Crystal record: Ba2Sc2NiO6 (I4mm)

The starting structure is that of Tl2Ba2CuO6 (I4/mmm), with Cu replaced by Ni, and Tl replaced by Sc.

Method
VASP relaxed the atoms and the lattice in PBE+U, with PBE PAW potentials (O, Sc_sv, Ni_pv, Ba_sv_GW), a 520 eV cutoff, Gaussian smearing of 0.05 eV, U = 6.2 eV on Ni d and 6×6×6 k-points along the computed cell's own vectors. r2SCAN was run once at that geometry, with no U, from the same starting spins. The spins are collinear and spin–orbit coupling is left out, so no moment has an orbital part. An atom's moment is the part within a sphere round it, so the atoms' moments needn't add up to the cell's. In a test, such moments on V to Ni lay typically 0.2 to 0.4 μB from measured ordered moments. In a test, a search of spin orders like the one below ended with antiparallel spins for three in four known antiferromagnets, and with parallel ones for seven in eight ferromagnets.

Computing times, on virtual CPUs of a shared Intel Xeon server
Method | k-points | Work | Runs | Total CPU time
PBE+U (VASP) | 6×6×6 | 1 cell of 11 atoms, relaxed | 43 | 56 h
r2SCAN (VASP) | 6×6×6 | 1 cell of 11 atoms, fixed geometry | 1 | 72 min
A total includes any relaxation, mostly from another method's geometry, and further runs for band edges, spin states, other properties or references, whose cells and meshes can differ.

The PBE+U formation energy is against the pure elements, each relaxed by the same method but with no U on Ni. It includes the fitted corrections of Wang et al. (2021) that the Materials Project uses: −0.687 eV for each O and −2.541 eV for each Ni. In a test on known compounds, such values lay typically 0.05 eV per atom from measured enthalpies, and over 0.18 in one case of ten. It doesn't show whether the crystal is stable against other compounds.

Structure
The crystal is tetragonal (I4mm). Its 11-atom cell in fractional coordinates:
a, b, c = 4.028, 4.028, 11.047 Å; α, β, γ = 100.5°, 79.5°, 90°
O 0.7462 0.8455 0.512
O 0.2462 0.3455 0.512
O 0.3707 0.721 0.263
O 0.6232 0.4684 0.7579
O 0.506 0.0857 0.9925
O 0.006 0.5857 0.9925
Sc 0.7118 0.3799 0.5809
Sc 0.2838 0.8079 0.4367
Ni 0.5166 0.5751 0.9712
Ba 0.9221 0.1696 0.1601
Ba 0.0876 0.0041 0.8292

Spin moments in μB, in the same order of atoms:
PBE+U: 0.00 0.00 0.01 0.03 0.06 0.06 0.01 0.00 1.79 0.00 0.00
r2SCAN: 0.00 0.00 0.01 0.04 0.09 0.09 0.02 0.00 1.64 0.00 0.00

Results
Property | Method and value
Net spin moment of the 11-atom cell | PBE+U gives 2.00 μB, r2SCAN gives 1.94 μB
Formation energy | PBE+U gives −3.060 eV/atom
Volume | PBE+U gives 15.75 Å³ per atom

In PBE+U the state given has parallel spins, and a gap at the computed k-points. Its spins started with sizes of 3 μB on Ni. The crystal was first relaxed from a start with parallel spins, and two other patterns of signs were then tried at that geometry. The first state was taken further. The nearest other had antiparallel spins that cancel, and lay within 1 meV per atom of Ni of it, above or below. So small a difference leaves the true order open. While the symmetry was kept, the lowest of these states had partly filled d levels and no gap. So it was relaxed again with no symmetry, which lets the d orbitals fill otherwise. That lowered it by 332 meV per atom, and gave the structure and values here. The orders weren't compared again. Any distortions of under 0.02 Å were then averaged out. The crystal started in the space group I4/mmm and ended in I4mm. That change may belong to this one state at 0 K, and need not be seen in a sample.